Crystal record: CrNiAg4 (P6222)

The starting structure is that of Mg4NiCu (P6222), with Cu replaced by Cr, and Mg replaced by Ag.

VASP relaxed the atoms and the lattice in PBE, with PBE PAW potentials (Cr_pv, Ni_pv, Ag), a 520 eV cutoff, Gaussian smearing of 0.1 eV and 6×6×2 k-points along the computed cell's own vectors. The spins are collinear and spin–orbit coupling is left out, so no moment has an orbital part. An atom's moment is the part within a sphere round it, so the atoms' moments needn't add up to the cell's. In a test, such moments on V to Ni lay typically 0.2 to 0.4 μB from measured ordered moments. In a test, a search of spin orders like the one below ended with antiparallel spins for three in four known antiferromagnets, and with parallel ones for seven in eight ferromagnets.

Computing times, on virtual CPUs of a shared server
Method | k-points | Work | Runs | Total CPU time
PBE (VASP) | 6×6×2 | 1 cell of 18 atoms, relaxed | 4 | 2.9 h
A total includes any relaxation, mostly from another method's geometry, and further runs for band edges, spin states, other properties or references, whose cells and meshes can differ.

The PBE formation energy is against the pure elements, each relaxed by the same method, and has no fitted corrections. In a test on known compounds, such values lay typically 0.05 eV per atom from measured enthalpies, and over 0.18 in one case of ten.

The crystal is hexagonal (P6222). Its 18-atom cell in extended XYZ format, in Å:
18
Lattice="4.9638 0 0 -2.4819 4.2988 0 0 0 14.2988" pbc="T T T"
Cr 2.482 0 7.149
Cr -1.241 2.149 2.383
Cr 1.241 2.149 11.916
Ni 0 0 7.149
Ni 0 0 2.383
Ni 0 0 11.916
Ag 2.482 2.897 0
Ag 1.214 0.701 9.533
Ag 3.75 0.701 4.766
Ag 0 1.402 0
Ag 1.268 3.598 9.533
Ag -1.268 3.598 4.766
Ag 2.482 0 12.919
Ag -1.241 2.149 8.152
Ag 1.241 2.149 3.386
Ag 2.482 0 1.38
Ag 1.241 2.149 6.146
Ag -1.241 2.149 10.913

Spin moments in μB, in the same order of atoms:
PBE: 3.48 3.48 3.48 0.07 0.07 0.07 0.04 0.04 0.04 0.04 0.04 0.04 0.05 0.05 0.05 0.05 0.05 0.05

Net spin moment of the 18-atom cell: PBE gives 12.00 μB
Formation energy: PBE gives 0.365 eV/atom
Volume: PBE gives 16.95 Å³ per atom

In PBE the state given has parallel spins, and no gap or one of under 0.1 eV. Its spins started with sizes of 3 μB on Cr and 1.5 μB on Ni. The crystal was first relaxed from a start with parallel spins, and one other pattern of signs was then tried at that geometry. The first state is the one given. The other had antiparallel spins that don't cancel, with a net moment of 3.93 μB for this cell, and lay 16 meV per atom of Cr above it. An order that wasn't tried may lie lower. The relaxation kept the symmetry of the atoms and their starting spins. Any distortions of under 0.02 Å were then averaged out.

As the formation energy is positive, the crystal is unstable against its elements in this method.